Relaxed structures: RhInBi

Films of RhInBi with (110) faces were cut to different thicknesses. Each has the bulk's composition, and bare surfaces. The in-plane lattice was held at the bulk's, and all atoms relaxed.

RhInBi (F-43m), relaxed in r2SCAN+SOC:
{"group": "F-43m", "cell": {"a": 6.495}, "sites": [["Bi", "4d", 0.25, 0.25, 0.75], ["In", "4c", 0.25, 0.25, 0.25], ["Rh", "4a", 0, 0, 0]]}

The (110) surface of RhInBi (F-43m), 6.8 Å film, relaxed in r2SCAN:
9
Lattice="6.4913 0 0 0 4.59 0 0 0 17.5642" pbc="T T F"
Bi 1.627 0 6.405
In 4.791 0 6.549
Rh 3.227 2.295 6.647
Rh 0.114 0 8.782
In 1.632 2.295 8.782
Bi 4.929 2.295 8.782
Rh 3.227 2.295 10.917
In 4.791 0 11.016
Bi 1.627 0 11.16

The (110) surface of RhInBi (F-43m), 6.8 Å film, relaxed in PBEsol:
9
Lattice="6.4547 0 0 0 4.5642 0 0 0 17.5642" pbc="T T F"
Bi 1.622 0 6.427
In 4.769 0 6.555
Rh 3.207 2.282 6.65
Rh 0.104 0 8.782
In 1.62 2.282 8.782
Bi 4.898 2.282 8.782
Rh 3.207 2.282 10.914
In 4.769 0 11.009
Bi 1.622 0 11.137

The (110) surface of RhInBi (F-43m), 6.8 Å film, relaxed in r2SCAN+SOC:
9
Lattice="6.4951 0 0 0 4.5927 0 0 0 17.5642" pbc="T T F"
Bi 1.61 0 6.366
In 4.788 0 6.565
Rh 3.242 2.296 6.65
Rh 0.119 0 8.782
In 1.643 2.296 8.782
Bi 4.937 2.296 8.782
Rh 3.242 2.296 10.914
In 4.788 0 10.999
Bi 1.61 0 11.198

The (110) surface of RhInBi (F-43m), 11.4 Å film, relaxed in r2SCAN:
15
Lattice="6.4913 0 0 0 4.59 0 0 0 22.1283" pbc="T T F"
Bi 1.634 0 6.346
In 4.787 0 6.562
Rh 3.258 2.295 6.653
Rh 0.063 0 8.748
In 1.611 2.295 8.721
Bi 4.897 2.295 8.811
Bi 1.626 0 11.064
In 4.866 0 11.064
Rh 3.201 2.295 11.064
Bi 4.897 2.295 13.318
Rh 0.063 0 13.381
In 1.611 2.295 13.408
Rh 3.258 2.295 15.475
In 4.787 0 15.566
Bi 1.634 0 15.782

The (110) surface of RhInBi (F-43m), 11.4 Å film, relaxed in PBEsol:
15
Lattice="6.4547 0 0 0 4.5642 0 0 0 22.1283" pbc="T T F"
Bi 1.625 0 6.386
In 4.764 0 6.57
Rh 3.23 2.282 6.667
In 1.604 2.282 8.745
Rh 0.058 0 8.761
Bi 4.869 2.282 8.817
Bi 1.619 0 11.064
In 4.843 0 11.064
Rh 3.192 2.282 11.064
Bi 4.869 2.282 13.312
Rh 0.058 0 13.368
In 1.604 2.282 13.383
Rh 3.23 2.282 15.461
In 4.764 0 15.558
Bi 1.625 0 15.742

The (110) surface of RhInBi (F-43m), 11.4 Å film, relaxed in r2SCAN+SOC:
15
Lattice="6.4951 0 0 0 4.5927 0 0 0 22.1283" pbc="T T F"
Bi 1.608 0 6.311
In 4.771 0 6.582
Rh 3.259 2.296 6.651
Rh 0.067 0 8.743
In 1.619 2.296 8.724
Bi 4.912 2.296 8.807
Bi 1.637 0 11.064
In 4.886 0 11.064
Rh 3.223 2.296 11.064
Bi 4.912 2.296 13.321
Rh 0.067 0 13.385
In 1.619 2.296 13.404
In 4.771 0 15.547
Rh 3.259 2.296 15.477
Bi 1.608 0 15.817

The (110) surface of RhInBi (F-43m), 16.0 Å film, relaxed in r2SCAN:
21
Lattice="6.4913 0 0 0 4.59 0 0 0 26.6925" pbc="T T F"
Bi 1.626 0 6.34
In 4.787 0 6.54
Rh 3.25 2.295 6.631
Rh 0.05 0 8.743
In 1.613 2.295 8.711
Bi 4.893 2.295 8.789
Bi 1.635 0 11.042
In 4.87 0 11.05
Rh 3.228 2.295 11.05
Rh 0.023 0 13.346
In 1.622 2.295 13.346
Bi 4.872 2.295 13.346
In 4.87 0 15.642
Rh 3.228 2.295 15.642
Bi 1.635 0 15.65
Rh 0.05 0 17.95
Bi 4.893 2.295 17.904
In 1.613 2.295 17.982
Rh 3.25 2.295 20.061
In 4.787 0 20.152
Bi 1.626 0 20.352

The (110) surface of RhInBi (F-43m), 16.0 Å film, relaxed in PBEsol:
21
Lattice="6.4547 0 0 0 4.5642 0 0 0 26.6925" pbc="T T F"
Bi 1.617 0 6.392
In 4.762 0 6.565
Rh 3.224 2.282 6.66
In 1.606 2.282 8.747
Rh 0.045 0 8.768
Bi 4.865 2.282 8.81
Bi 1.626 0 11.055
In 4.844 0 11.061
Rh 3.215 2.282 11.063
Rh 0.022 0 13.346
In 1.617 2.282 13.346
Bi 4.846 2.282 13.346
Bi 1.626 0 15.638
In 4.844 0 15.631
Rh 3.215 2.282 15.63
Rh 0.045 0 17.924
In 1.606 2.282 17.946
Bi 4.865 2.282 17.882
Rh 3.224 2.282 20.033
In 4.762 0 20.128
Bi 1.617 0 20.3

The (110) surface of RhInBi (F-43m), 16.0 Å film, relaxed in r2SCAN+SOC:
21
Lattice="6.4951 0 0 0 4.5927 0 0 0 26.6925" pbc="T T F"
Bi 1.602 0 6.296
In 4.769 0 6.559
Rh 3.248 2.296 6.631
Rh 0.06 0 8.733
In 1.618 2.296 8.712
Bi 4.902 2.296 8.786
Bi 1.638 0 11.04
In 4.886 0 11.048
Rh 3.242 2.296 11.05
Rh 0.019 0 13.346
In 1.625 2.296 13.346
Bi 4.881 2.296 13.346
In 4.886 0 15.645
Rh 3.242 2.296 15.643
Bi 1.638 0 15.652
Bi 4.902 2.296 17.906
Rh 0.06 0 17.96
In 1.618 2.296 17.98
In 4.769 0 20.134
Rh 3.248 2.296 20.061
Bi 1.602 0 20.396

The (110) surface of RhInBi (F-43m), 20.5 Å film, relaxed in r2SCAN:
27
Lattice="6.4913 0 0 0 4.59 0 0 0 31.2567" pbc="T T F"
Bi 1.63 0 6.308
In 4.789 0 6.532
Rh 3.257 2.295 6.626
Rh 0.061 0 8.71
In 1.615 2.295 8.693
Bi 4.903 2.295 8.779
Bi 1.623 0 11.028
In 4.869 0 11.031
Rh 3.23 2.295 11.033
Rh 0.006 0 13.336
In 1.619 2.295 13.327
Bi 4.866 2.295 13.333
Bi 1.623 0 15.628
In 4.861 0 15.628
Rh 3.228 2.295 15.628
Rh 0.006 0 17.921
In 1.619 2.295 17.929
Bi 4.866 2.295 17.923
Bi 1.623 0 20.229
In 4.869 0 20.226
Rh 3.23 2.295 20.223
Rh 0.061 0 22.547
Bi 4.903 2.295 22.477
In 1.615 2.295 22.564
Rh 3.257 2.295 24.63
In 4.789 0 24.725
Bi 1.63 0 24.949

The (110) surface of RhInBi (F-43m), 20.5 Å film, relaxed in PBEsol:
27
Lattice="6.4547 0 0 0 4.5642 0 0 0 31.2567" pbc="T T F"
Bi 1.622 0 6.375
In 4.767 0 6.566
Rh 3.231 2.282 6.67
In 1.606 2.282 8.743
Rh 0.055 0 8.753
Bi 4.874 2.282 8.813
Bi 1.615 0 11.055
In 4.843 0 11.055
Rh 3.214 2.282 11.06
Rh 0.005 0 13.349
In 1.611 2.282 13.341
Bi 4.841 2.282 13.346
Bi 1.616 0 15.628
In 4.834 0 15.628
Rh 3.215 2.282 15.628
Rh 0.005 0 17.908
In 1.611 2.282 17.915
Bi 4.841 2.282 17.911
Bi 1.615 0 20.202
In 4.843 0 20.202
Rh 3.214 2.282 20.197
Bi 4.874 2.282 22.443
Rh 0.055 0 22.504
In 1.606 2.282 22.514
Rh 3.231 2.282 24.587
In 4.767 0 24.691
Bi 1.622 0 24.881

The (110) surface of RhInBi (F-43m), 20.5 Å film, relaxed in r2SCAN+SOC:
27
Lattice="6.4951 0 0 0 4.5927 0 0 0 31.2567" pbc="T T F"
Bi 1.613 0 6.279
In 4.779 0 6.54
Rh 3.26 2.296 6.621
Rh 0.066 0 8.707
In 1.621 2.296 8.694
Bi 4.907 2.296 8.776
Bi 1.628 0 11.029
In 4.881 0 11.029
Rh 3.237 2.296 11.033
Rh 0.003 0 13.333
In 1.618 2.296 13.328
Bi 4.871 2.296 13.331
Bi 1.624 0 15.628
In 4.867 0 15.628
Rh 3.235 2.296 15.628
Rh 0.003 0 17.924
In 1.618 2.296 17.928
Bi 4.871 2.296 17.925
Bi 1.628 0 20.228
In 4.881 0 20.228
Rh 3.237 2.296 20.224
Rh 0.066 0 22.549
Bi 4.907 2.296 22.48
In 1.621 2.296 22.563
Rh 3.26 2.296 24.635
In 4.779 0 24.716
Bi 1.613 0 24.978
